Crystal record: Ba2LaHfO6 (C2/m)

The starting structure is a calculated one from the Alexandria database (agm002174449).

r2SCAN: meta-GGA DFT (our DFT code), gave the structure
HSE06: hybrid DFT (our DFT code), relaxed for itself
PBEsol: plane-wave DFT (our DFT code), relaxed for itself
MACE-MPA-0: machine-learned potential, relaxed for itself

Computing times, on virtual CPUs of a shared AMD EPYC server
Method | k-points | One run
r2SCAN (our DFT code) | 6×6×6 | 94 s on 1 CPU
PBEsol (our DFT code) | 6×6×6 | 54 s on 1 CPU
OFR2 (VASP) | 6×6×6 | not given
r2SCAN (our DFT code, second run) | 6×6×6 | 57 s on 1 CPU
HSE06 (our DFT code) | 6×6×6 | 56 s on 6 CPUs
HSEsol (our DFT code) | 6×6×6 | 52 s on 6 CPUs
MACE-MPA-0 | n/a | under 1 s on 1 CPU
One run is the wall time to compute the 10-atom cell from scratch, at fixed geometry with those k-points, plus any analysis of its bands, orbitals and charges, which differs between methods.

HSE06 tends to make a metal's bands too wide and its moments too large, so a GGA is often nearer to measurement. The density of states is a broadened average over interpolated bands, and can be 20% or more from the value at the Fermi level itself. The k-mesh alone can make changes of about 3% in the density of states, so its trend here is hardly resolved. A review of the runs doubts the band gap and density of states from HSE06 (our DFT code) and HSEsol (our DFT code), as a missing or small moment may come from starting with too little spin, or none.

Property | r2SCAN | HSE06 | PBEsol | MACE-MPA-0
Formation energy (eV/atom) | −3.216 | −2.958 | −3.030 | −3.139
Volume per atom (Å³) | 16.70 | 16.67 | 16.29 | 17.07
Bulk modulus (GPa) | n/a | n/a | 112 | 98
Density of states within 0.4 eV of E_F (states/eV per atom) | 0.90 | 0.79 | 0.84 | n/a
Shear modulus (GPa) | n/a | n/a | 43 | 31
Debye temperature from elasticity (K) | n/a | n/a | 326 | 282

It has no band gap in r2SCAN, and the states at the Fermi level are mainly O p. It has none in HSE06 or HSEsol either.

At 0 K, r2SCAN finds no imaginary vibration at the zone centre.

The crystal is monoclinic (C2/m). Its primitive cell in extended XYZ format, in Å:
10
Lattice="5.3234 -3.0749 -0.004 5.3234 3.0749 -0.004 -3.5647 0 5.1032" pbc="T T T"
O 2.184 0 0.958
O 4.899 0 4.137
O 4.688 -1.458 1.599
O 2.394 1.458 3.496
O 2.394 -1.458 3.496
O 4.688 1.458 1.599
Ba 0.005 0 3.765
Ba 7.077 0 1.33
La 0 0 0
Hf 3.541 0 2.548